Relaxed structures: LiUO3

Films of LiUO3 with (11-20) faces were cut to different thicknesses. Each has the bulk's composition, and bare surfaces. The in-plane lattice was held at the bulk's, and all atoms relaxed.

The (11-20) surface of LiUO3 (R3c), 5.4 Å film, spin-polarized, relaxed in PBEsol:
20
Lattice="7.9775 0 0 -0.6337 5.8263 0 0 0 17.7202" pbc="T T F"
O 1.013 3.935 6.742
O 6.339 1.597 6.784
O 3.546 5.702 6.802
Li 4.356 2.146 7.471
Li -0.195 2.653 7.479
U 5.513 5.651 7.526
U 1.57 5.522 7.619
O 2.587 1.623 8.258
O -0.482 5.798 8.273
O 5.13 3.759 8.371
O 5.447 0.846 9.349
O -0.166 2.885 9.448
O 2.27 4.536 9.462
U 1.887 2.609 10.101
U 5.83 2.737 10.194
Li 4.039 5.059 10.249
Li -0.512 5.566 10.241
O 3.863 2.788 10.918
O 6.022 4.51 10.936
O 1.33 1.022 10.978

The (11-20) surface of LiUO3 (R3c), 8.1 Å film, spin-polarized, relaxed in PBEsol:
30
Lattice="7.9775 0 0 -0.6337 5.8263 0 0 0 20.4263" pbc="T T F"
O 6.395 1.52 6.741
O 0.934 3.976 6.667
O 3.54 5.671 6.812
Li -0.227 2.675 7.472
U 1.533 5.569 7.515
U 5.526 5.611 7.536
Li 4.4 2.082 7.644
O 2.569 1.625 8.33
O -0.467 5.767 8.302
O 5.212 3.736 8.429
O 5.388 0.893 9.256
O 2.175 4.611 9.351
O -0.14 2.793 9.456
U 1.878 2.693 10.145
Li -0.316 5.443 10.19
Li 3.673 5.443 10.236
U 5.867 2.693 10.281
O 3.848 2.793 10.971
O 6.164 4.611 11.075
O 1.399 0.893 11.171
O 1.223 3.736 11.997
O 6.558 1.625 12.096
O 3.522 5.767 12.124
Li 0.411 2.083 12.782
U 1.537 5.611 12.89
U 5.521 5.569 12.911
Li 3.761 2.675 12.954
O -0.449 5.671 13.615
O 2.406 1.52 13.685
O 4.923 3.976 13.759

The (11-20) surface of LiUO3 (R3c), 10.8 Å film, spin-polarized, relaxed in PBEsol:
40
Lattice="7.9775 0 0 -0.6337 5.8263 0 0 0 23.1324" pbc="T T F"
O 0.999 3.968 6.624
O 6.496 1.504 6.743
O 3.533 5.782 6.815
Li -0.165 2.693 7.453
U 1.525 5.564 7.507
U 5.526 5.62 7.541
Li 4.323 2.044 7.647
O -0.47 5.661 8.324
O 2.515 1.614 8.361
O 5.156 3.735 8.39
O 5.358 0.899 9.245
O 2.152 4.596 9.338
O -0.146 2.784 9.432
U 1.855 2.681 10.178
U 5.851 2.719 10.227
Li -0.183 5.308 10.221
Li 3.571 5.528 10.24
O 3.846 2.777 10.969
O 6.185 4.616 11.108
O 1.461 0.853 11.209
O 1.144 3.766 11.924
O 6.501 1.703 12.024
O 3.53 5.69 12.163
Li 0.134 2.395 12.911
Li 3.888 2.615 12.892
U 5.534 5.633 12.906
U 1.538 5.595 12.955
O -0.463 5.697 13.7
O 2.469 1.683 13.795
O 5.041 3.812 13.887
O 5.473 0.821 14.742
O -0.153 2.748 14.809
O 2.198 4.527 14.771
Li 4.006 4.957 15.485
U 1.842 2.651 15.625
U 5.843 2.707 15.591
Li -0.482 5.606 15.68
O 3.85 2.868 16.318
O 6.179 4.417 16.389
O 1.316 1.055 16.509
